Relaxed structures: Sc3TaO7

Biaxial strain was applied to Sc3TaO7 in the (001) plane. Positive strain is tensile. Indices refer to the conventional cell of the ordered crystal (C2221). The atoms and the rest of the lattice relaxed, so that the only stress is the imposed one.

Sc3TaO7 (C2221), relaxed in PBE (VASP):
{"group": "C222_1", "cell": {"a": 7.304, "b": 10.103, "c": 7.143}, "sites": [["O", "4b", 0, 0.0831, 0.25], ["O", "4b", 0, 0.3538, 0.25], ["O", "4b", 0, 0.3755, 0.75], ["O", "8c", 0.1785, 0.1333, 0.9408], ["O", "8c", 0.215, 0.1251, 0.5267], ["Sc", "4a", 0.0494, 0.5, 0], ["Sc", "8c", 0.23, 0.2356, 0.2394], ["Ta", "4a", 0.0034, 0, 0]]}

Sc3TaO7 (C2221), -2% biaxial strain in the (001) plane, relaxed in PBE (VASP):
{"group": "C222_1", "cell": {"a": 7.158, "b": 9.901, "c": 7.252}, "sites": [["O", "4b", 0, 0.0811, 0.75], ["O", "4b", 0, 0.357, 0.75], ["O", "4b", 0, 0.3724, 0.25], ["O", "8c", 0.1856, 0.1331, 0.4442], ["O", "8c", 0.2166, 0.1262, 0.0275], ["Sc", "4a", 0.0416, 0.5, 0.5], ["Sc", "8c", 0.231, 0.2348, 0.7403], ["Ta", "4a", 0.0033, 0, 0.5]]}

Sc3TaO7 (C2221), -1% biaxial strain in the (001) plane, relaxed in PBE (VASP):
{"group": "C222_1", "cell": {"a": 7.231, "b": 10.002, "c": 7.195}, "sites": [["O", "4b", 0, 0.0822, 0.25], ["O", "4b", 0, 0.3554, 0.25], ["O", "4b", 0, 0.3738, 0.75], ["O", "8c", 0.1818, 0.1333, 0.9424], ["O", "8c", 0.2158, 0.1257, 0.527], ["Sc", "4a", 0.0457, 0.5, 0], ["Sc", "8c", 0.2306, 0.2351, 0.2398], ["Ta", "4a", 0.0033, 0, 0]]}

Sc3TaO7 (C2221), +1% biaxial strain in the (001) plane, relaxed in PBE (VASP):
{"group": "C222_1", "cell": {"a": 7.378, "b": 10.204, "c": 7.095}, "sites": [["O", "4b", 0, 0.0837, 0.25], ["O", "4b", 0, 0.3522, 0.25], ["O", "4b", 0, 0.3774, 0.75], ["O", "8c", 0.1755, 0.1333, 0.9395], ["O", "8c", 0.2143, 0.1246, 0.5265], ["Sc", "4a", 0.0529, 0.5, 0], ["Sc", "8c", 0.2293, 0.2362, 0.2393], ["Ta", "4a", 0.0036, 0, 0]]}

Sc3TaO7 (C2221), +2% biaxial strain in the (001) plane, relaxed in PBE (VASP):
{"group": "C222_1", "cell": {"a": 7.451, "b": 10.305, "c": 7.052}, "sites": [["O", "4b", 0, 0.0841, 0.25], ["O", "4b", 0, 0.3503, 0.25], ["O", "4b", 0, 0.3797, 0.75], ["O", "8c", 0.1728, 0.1333, 0.9384], ["O", "8c", 0.2135, 0.1241, 0.5264], ["Sc", "4a", 0.0561, 0.5, 0], ["Sc", "8c", 0.2284, 0.2369, 0.2392], ["Ta", "4a", 0.0038, 0, 0]]}

Sc3TaO7 (C2221), +2% biaxial strain in the (001) plane, other dimensions held, relaxed in PBE (VASP):
{"group": "C222_1", "cell": {"a": 7.451, "b": 10.305, "c": 7.143}, "sites": [["O", "4b", 0, 0.0817, 0.25], ["O", "4b", 0, 0.3491, 0.25], ["O", "4b", 0, 0.3805, 0.75], ["O", "8c", 0.1727, 0.1336, 0.9392], ["O", "8c", 0.2136, 0.1241, 0.5272], ["Sc", "4a", 0.057, 0.5, 0], ["Sc", "8c", 0.2289, 0.2375, 0.2402], ["Ta", "4a", 0.0043, 0, 0]]}
